Relaxed structures: SnSi2

The crystal structure of SnSi2 was changed from I-4m2 to fluorite, AlB2 type or MoSi2 type. The composition was held, and the atoms and the lattice relaxed within each structure's symmetry.

SnSi2 (P6/mmm), unstable to distortion according to a learned potential, relaxed in PBE (ABINIT):
{"group": "P6/mmm", "cell": {"a": 4.232, "c": 3.943}, "sites": [["Si", "2d", "1/3", "2/3", 0.5], ["Sn", "1a", 0, 0, 0]]}
